Crystal record: Sc6Te3SeS2 (C2/m)

The starting structure is a calculated one from the Alexandria database (agm004635585).

r2SCAN: meta-GGA DFT (our DFT code), gave the structure
HSE06: hybrid DFT (our DFT code), at the r2SCAN geometry
PBEsol: plane-wave DFT (our DFT code), relaxed for itself
PET-OMat-S: machine-learned potential, relaxed for itself

Computing times, on virtual CPUs of a shared AMD EPYC server
Method | k-points | One run
r2SCAN (our DFT code) | 6×6×5 | 2.2 min on 1 CPU
r2SCAN (VASP) | 6×6×5 | not given
PBEsol (our DFT code) | 6×6×5 | 73 s on 1 CPU
r2SCAN+SOC (our DFT code) | 6×6×5 | 96 s on 4 CPUs
v2-sregTM (VASP) | 6×6×5 | not given
HSE06 (our DFT code) | 6×6×5 | 73 s on 8 CPUs
HSE12s (our DFT code) | 6×6×5 | 88 s on 8 CPUs
PET-OMat-S | n/a | under 1 s on 1 CPU
One run is the wall time to compute the 12-atom cell from scratch, at fixed geometry with those k-points, plus any analysis of its bands, orbitals and charges, which differs between methods.

The formation energy's elemental references include the S8 molecule. HSE06 tends to make a metal's bands too wide and its moments too large, so a GGA is often nearer to measurement. The density of states is a broadened average over interpolated bands, and can be 20% or more from the value at the Fermi level itself.

The crystal is monoclinic (C2/m). Its primitive cell in extended XYZ format, in Å:
12
Lattice="3.3934 -5.8828 0.0002 3.3934 5.8828 0.0002 -2.2602 0 6.5513" pbc="T T T"
S 2.263 -3.914 3.276
S 2.263 3.914 3.276
Sc -0.121 0 4.585
Sc 4.648 0 1.966
Sc 3.455 -2.064 4.61
Sc 1.071 2.064 1.942
Sc 1.071 -2.064 1.942
Sc 3.455 2.064 4.61
Se 2.263 0 3.276
Te 0 0 0
Te 3.393 -1.91 0
Te 3.393 1.91 0

Property | r2SCAN | HSE06 | PBEsol | PET-OMat-S
Formation energy (eV/atom) | −1.685 | n/a | −1.568 | −1.467
Volume per atom (Å³) | 21.80 | n/a | 20.95 | 21.97
Bulk modulus (GPa) | n/a | n/a | 84 | 74
Density of states within 0.4 eV of E_F (states/eV per atom) | 0.47 | 0.35 | 0.48 | n/a
Shear modulus (GPa) | n/a | n/a | 46 | 40
Debye temperature from elasticity (K) | n/a | n/a | 356 | 333
Highest phonon at Γ (cm⁻¹) | n/a | n/a | 357 | 331

It has no band gap in r2SCAN, and the states at the Fermi level are mainly Sc d. It has none in HSE06 or HSE12s either.

At 0 K, PBEsol finds no imaginary vibration at the zone centre.